Relaxed structures: GaVO4

Biaxial strain was applied to GaVO4 in the (001) plane. Positive strain is tensile. Indices refer to the conventional cell of the ordered crystal (Pmc21). The atoms and the rest of the lattice relaxed, so that the only stress is the imposed one.

GaVO4 (Pmc21), -1% biaxial strain in the (001) plane, relaxed in PBE (VASP):
{"group": "Pmc2_1", "cell": {"a": 2.855, "b": 4.844, "c": 9.854}, "sites": [["Ga", "2a", 0, 0.1696, 0.8504], ["O", "2a", 0, 0.1265, 0.2209], ["O", "2a", 0, 0.4954, 0.5536], ["O", "2b", 0.5, 0.0899, 0.9755], ["O", "2b", 0.5, 0.3969, 0.7669], ["V", "2b", 0.5, 0.3403, 0.1328]]}

GaVO4 (Pmc21), -2% biaxial strain in the (001) plane, relaxed in PBE (VASP):
{"group": "Pmc2_1", "cell": {"a": 2.826, "b": 4.795, "c": 9.956}, "sites": [["Ga", "2a", 0, 0.1771, 0.8501], ["O", "2a", 0, 0.1147, 0.2175], ["O", "2a", 0, 0.4927, 0.556], ["O", "2b", 0.5, 0.0894, 0.974], ["O", "2b", 0.5, 0.4094, 0.77], ["V", "2b", 0.5, 0.334, 0.1324]]}

GaVO4 (Pmc21), -3% biaxial strain in the (001) plane, relaxed in PBE (VASP):
{"group": "Pmc2_1", "cell": {"a": 2.797, "b": 4.746, "c": 10.053}, "sites": [["Ga", "2a", 0, 0.1845, 0.8498], ["O", "2a", 0, 0.1028, 0.2143], ["O", "2a", 0, 0.4901, 0.5583], ["O", "2b", 0.5, 0.089, 0.9726], ["O", "2b", 0.5, 0.4223, 0.7729], ["V", "2b", 0.5, 0.3278, 0.132]]}

GaVO4 (Pmc21), -3% biaxial strain in the (001) plane, other dimensions held, relaxed in PBE (VASP):
{"group": "Pmc2_1", "cell": {"a": 2.797, "b": 4.746, "c": 9.751}, "sites": [["Ga", "2a", 0, 0.1564, 0.854], ["O", "2a", 0, 0.1415, 0.2224], ["O", "2a", 0, 0.4825, 0.5457], ["O", "2b", 0.5, 0.0764, 0.9809], ["O", "2b", 0.5, 0.3815, 0.7658], ["V", "2b", 0.5, 0.3523, 0.1313]]}
